Relaxed structures: PbSi3C2Ge2

Hydrostatic pressure was applied to PbSi3C2Ge2. The atoms and the lattice relaxed at each pressure.

PbSi3C2Ge2 (P3m1), at 2 GPa, relaxed in rev-vdW-DF2 (VASP):
{"group": "P3m1", "cell": {"a": 3.171, "c": 14.876}, "sites": [["C", "1a", 0, 0, 0.6814], ["C", "1b", "1/3", "2/3", 0.5158], ["Ge", "1b", "1/3", "2/3", 0.0504], ["Ge", "1c", "2/3", "1/3", 0.3165], ["Pb", "1a", 0, 0, 0.8455], ["Si", "1b", "1/3", "2/3", 0.2133], ["Si", "1b", "1/3", "2/3", 0.6489], ["Si", "1c", "2/3", "1/3", 0.4803]]}

PbSi3C2Ge2 (P3m1), at 4 GPa, relaxed in rev-vdW-DF2 (VASP):
{"group": "P3m1", "cell": {"a": 3.151, "c": 14.744}, "sites": [["C", "1a", 0, 0, 0.6828], ["C", "1b", "1/3", "2/3", 0.5162], ["Ge", "1b", "1/3", "2/3", 0.0478], ["Ge", "1c", "2/3", "1/3", 0.316], ["Pb", "1a", 0, 0, 0.8475], ["Si", "1b", "1/3", "2/3", 0.2113], ["Si", "1b", "1/3", "2/3", 0.65], ["Si", "1c", "2/3", "1/3", 0.4804]]}

PbSi3C2Ge2 (P3m1), at 6 GPa, relaxed in rev-vdW-DF2 (VASP):
{"group": "P3m1", "cell": {"a": 3.134, "c": 14.638}, "sites": [["C", "1a", 0, 0, 0.6838], ["C", "1b", "1/3", "2/3", 0.5164], ["Ge", "1b", "1/3", "2/3", 0.046], ["Ge", "1c", "2/3", "1/3", 0.3158], ["Pb", "1a", 0, 0, 0.8489], ["Si", "1b", "1/3", "2/3", 0.2099], ["Si", "1b", "1/3", "2/3", 0.6507], ["Si", "1c", "2/3", "1/3", 0.4805]]}
